Relaxed structures: ZnS

One point defect at a time was put into ZnS: S vacancy (site 5 of 5); S interstitial. The perfect cell has 30 atoms. Its lattice was held, and the atoms relaxed.

A neutral S interstitial in ZnS (Cm), 30-atom cell, relaxed in PBEsol:
31
Lattice="0 6.5566 0 5.6782 3.2783 0 -1.8927 -1.0928 -15.4841" pbc="T T T"
Zn -0.052 2.189 -15.479
S -0.036 -0.011 -14.764
S 1.864 3.272 -14.765
S 3.748 6.576 -14.734
Zn 1.912 3.223 -12.468
Zn -0.009 6.512 -12.467
Zn 3.791 6.537 -12.437
S 0.013 2.132 -11.727
S 1.902 5.417 -11.738
S 3.796 8.712 -11.645
Zn 0.209 1.86 -9.479
Zn 2.222 5.333 -9.504
Zn 3.666 2.242 -9.366
S 2.062 7.408 -8.57
S 4.029 4.407 -8.504
S 1.068 3.644 -8.421
S -0.23 5.196 -8.031
Zn 1.767 1.124 -6.256
Zn 3.653 4.435 -6.191
Zn -0.229 4.499 -5.844
S -0.117 2.241 -5.427
S 1.795 5.534 -5.354
S 3.522 2.302 -5.287
Zn -0.08 2.214 -3.12
Zn 1.837 5.516 -3.064
Zn 3.648 2.249 -3.005
S -0.084 0.037 -2.342
S 1.766 3.337 -2.282
S 3.726 6.6 -2.313
Zn 5.644 3.282 -0.05
Zn 3.763 6.556 -0.018
